Relaxed structures: La4SbSe3

In La4SbSe3, one Sb atom in 5 was replaced by Sn, Pb or Bi. All runs used one cell of 40 atoms, in which the atoms and the lattice relaxed.

La4SbSe3 (I4/mmm), relaxed in r2SCAN (our DFT code):
{"group": "I4/mmm", "cell": {"a": 6.238, "c": 12.446}, "sites": [["La", "4c", 0, 0.5, 0], ["La", "4e", 0, 0, 0.2545], ["Sb", "2a", 0, 0, 0], ["Se", "2b", 0, 0, 0.5], ["Se", "4d", 0, 0.5, 0.25]]}

La4SbSe3 (I4/mmm), relaxed in PBEsol (our DFT code):
{"group": "I4/mmm", "cell": {"a": 6.146, "c": 12.261}, "sites": [["La", "4c", 0, 0.5, 0], ["La", "4e", 0, 0, 0.2555], ["Sb", "2a", 0, 0, 0], ["Se", "2b", 0, 0, 0.5], ["Se", "4d", 0, 0.5, 0.25]]}

La4SbSe3 (I4/mmm), relaxed in vdW-DF3-opt2 (Quantum ESPRESSO):
{"group": "I4/mmm", "cell": {"a": 6.191, "c": 12.352}, "sites": [["La", "4c", 0, 0.5, 0], ["La", "4e", 0, 0, 0.2551], ["Sb", "2a", 0, 0, 0], ["Se", "2b", 0, 0, 0.5], ["Se", "4d", 0, 0.5, 0.25]]}

La4SbSe3 (I4/mmm), relaxed in HSE06 (our DFT code):
{"group": "I4/mmm", "cell": {"a": 6.209, "c": 12.383}, "sites": [["La", "4c", 0, 0.5, 0], ["La", "4e", 0, 0, 0.2541], ["Sb", "2a", 0, 0, 0], ["Se", "2b", 0, 0, 0.5], ["Se", "4d", 0, 0.5, 0.25]]}

Sn substituting for Sb in La4SbSe3 (I4/mmm), 1 in 5, relaxed in r2SCAN (our DFT code):
{"group": "I4/m", "cell": {"a": 13.957, "c": 12.455}, "sites": [["La", "4c", 0, 0.5, 0], ["La", "4e", 0, 0, 0.253], ["La", "8h", 0.0996, 0.8008, 0], ["La", "8h", 0.0999, 0.8, 0.5], ["La", "16i", 0.0998, 0.2998, 0.2457], ["Sb", "8h", 0.1004, 0.3001, 0.5], ["Se", "2b", 0, 0, 0.5], ["Se", "4d", 0, 0.5, 0.25], ["Se", "8h", 0.1002, 0.3005, 0], ["Se", "16i", 0.1002, 0.7997, 0.2503], ["Sn", "2a", 0, 0, 0]]}

Sn substituting for Sb in La4SbSe3 (I4/mmm), 1 in 5, relaxed in PBEsol (our DFT code):
{"group": "I4/m", "cell": {"a": 13.748, "c": 12.266}, "sites": [["La", "4c", 0, 0.5, 0], ["La", "4e", 0, 0, 0.2547], ["La", "8h", 0.0998, 0.8005, 0], ["La", "8h", 0.0998, 0.8, 0.5], ["La", "16i", 0.0998, 0.2997, 0.2445], ["Sb", "8h", 0.1004, 0.3001, 0.5], ["Se", "2b", 0, 0, 0.5], ["Se", "4d", 0, 0.5, 0.25], ["Se", "8h", 0.1002, 0.3003, 0], ["Se", "16i", 0.1002, 0.7998, 0.2502], ["Sn", "2a", 0, 0, 0]]}

Sn substituting for Sb in La4SbSe3 (I4/mmm), 1 in 5, relaxed in HSE06 (our DFT code):
{"group": "I4/m", "cell": {"a": 13.892, "c": 12.394}, "sites": [["La", "4c", 0, 0.5, 0], ["La", "4e", 0, 0, 0.2528], ["La", "8h", 0.0996, 0.8008, 0], ["La", "8h", 0.0999, 0.8001, 0.5], ["La", "16i", 0.0998, 0.2997, 0.2462], ["Sb", "8h", 0.1003, 0.3001, 0.5], ["Se", "2b", 0, 0, 0.5], ["Se", "4d", 0, 0.5, 0.25], ["Se", "8h", 0.1003, 0.3005, 0], ["Se", "16i", 0.1002, 0.7997, 0.2503], ["Sn", "2a", 0, 0, 0]]}

Pb substituting for Sb in La4SbSe3 (I4/mmm), 1 in 5, relaxed in r2SCAN (our DFT code):
{"group": "I4/m", "cell": {"a": 13.964, "c": 12.459}, "sites": [["La", "4c", 0, 0.5, 0], ["La", "4e", 0, 0, 0.255], ["La", "8h", 0.1001, 0.8002, 0.5], ["La", "8h", 0.1002, 0.7994, 0], ["La", "16i", 0.0997, 0.2998, 0.2457], ["Pb", "2a", 0, 0, 0], ["Sb", "8h", 0.0997, 0.3, 0.5], ["Se", "2b", 0, 0, 0.5], ["Se", "4d", 0, 0.5, 0.25], ["Se", "8h", 0.1002, 0.3003, 0], ["Se", "16i", 0.1003, 0.7998, 0.2502]]}

Pb substituting for Sb in La4SbSe3 (I4/mmm), 1 in 5, relaxed in PBEsol (our DFT code):
{"group": "I4/m", "cell": {"a": 13.756, "c": 12.271}, "sites": [["La", "4c", 0, 0.5, 0], ["La", "4e", 0, 0, 0.2566], ["La", "8h", 0.1002, 0.8002, 0.5], ["La", "8h", 0.1004, 0.799, 0], ["La", "16i", 0.0998, 0.2998, 0.2445], ["Pb", "2a", 0, 0, 0], ["Sb", "8h", 0.0996, 0.2999, 0.5], ["Se", "2b", 0, 0, 0.5], ["Se", "4d", 0, 0.5, 0.25], ["Se", "8h", 0.1002, 0.3002, 0], ["Se", "16i", 0.1002, 0.7998, 0.2501]]}

Pb substituting for Sb in La4SbSe3 (I4/mmm), 1 in 5, relaxed in HSE06 (our DFT code):
{"group": "I4/m", "cell": {"a": 13.899, "c": 12.398}, "sites": [["La", "4c", 0, 0.5, 0], ["La", "4e", 0, 0, 0.2549], ["La", "8h", 0.1001, 0.8003, 0.5], ["La", "8h", 0.1002, 0.7993, 0], ["La", "16i", 0.0997, 0.2998, 0.2462], ["Pb", "2a", 0, 0, 0], ["Sb", "8h", 0.0996, 0.3, 0.5], ["Se", "2b", 0, 0, 0.5], ["Se", "4d", 0, 0.5, 0.25], ["Se", "8h", 0.1003, 0.3003, 0], ["Se", "16i", 0.1002, 0.7999, 0.2501]]}

Bi substituting for Sb in La4SbSe3 (I4/mmm), 1 in 5, relaxed in r2SCAN (our DFT code):
{"group": "I4/m", "cell": {"a": 13.965, "c": 12.457}, "sites": [["Bi", "2a", 0, 0, 0], ["La", "4c", 0, 0.5, 0], ["La", "4e", 0, 0, 0.2578], ["La", "8h", 0.1005, 0.8003, 0.5], ["La", "8h", 0.1011, 0.7975, 0], ["La", "16i", 0.0999, 0.3001, 0.2455], ["Sb", "8h", 0.0987, 0.2997, 0.5], ["Se", "2b", 0, 0, 0.5], ["Se", "4d", 0, 0.5, 0.25], ["Se", "8h", 0.1, 0.2998, 0], ["Se", "16i", 0.1001, 0.8001, 0.2498]]}

Bi substituting for Sb in La4SbSe3 (I4/mmm), 1 in 5, relaxed in PBEsol (our DFT code):
{"group": "I4/m", "cell": {"a": 13.759, "c": 12.272}, "sites": [["Bi", "2a", 0, 0, 0], ["La", "4c", 0, 0.5, 0], ["La", "4e", 0, 0, 0.2585], ["La", "8h", 0.1006, 0.8004, 0.5], ["La", "8h", 0.1011, 0.7975, 0], ["La", "16i", 0.0999, 0.3, 0.2445], ["Sb", "8h", 0.0986, 0.2997, 0.5], ["Se", "2b", 0, 0, 0.5], ["Se", "4d", 0, 0.5, 0.25], ["Se", "8h", 0.1, 0.2999, 0], ["Se", "16i", 0.1001, 0.8001, 0.2498]]}

Bi substituting for Sb in La4SbSe3 (I4/mmm), 1 in 5, relaxed in vdW-DF3-opt2 (Quantum ESPRESSO):
{"group": "I4/m", "cell": {"a": 13.858, "c": 12.362}, "sites": [["Bi", "2a", 0, 0, 0], ["La", "4c", 0, 0.5, 0], ["La", "4e", 0, 0, 0.2582], ["La", "8h", 0.1006, 0.8004, 0.5], ["La", "8h", 0.1011, 0.7975, 0], ["La", "16i", 0.0999, 0.3001, 0.2448], ["Sb", "8h", 0.0986, 0.2997, 0.5], ["Se", "2b", 0, 0, 0.5], ["Se", "4d", 0, 0.5, 0.25], ["Se", "8h", 0.1, 0.2999, 0], ["Se", "16i", 0.1001, 0.8001, 0.2498]]}

Bi substituting for Sb in La4SbSe3 (I4/mmm), 1 in 5, relaxed in HSE06 (our DFT code):
{"group": "I4/m", "cell": {"a": 13.9, "c": 12.393}, "sites": [["Bi", "2a", 0, 0, 0], ["La", "4c", 0, 0.5, 0], ["La", "4e", 0, 0, 0.2578], ["La", "8h", 0.1005, 0.8005, 0.5], ["La", "8h", 0.1011, 0.7974, 0], ["La", "16i", 0.0999, 0.3001, 0.2458], ["Sb", "8h", 0.0987, 0.2997, 0.5], ["Se", "2b", 0, 0, 0.5], ["Se", "4d", 0, 0.5, 0.25], ["Se", "8h", 0.1, 0.2998, 0], ["Se", "16i", 0.1001, 0.8001, 0.2497]]}
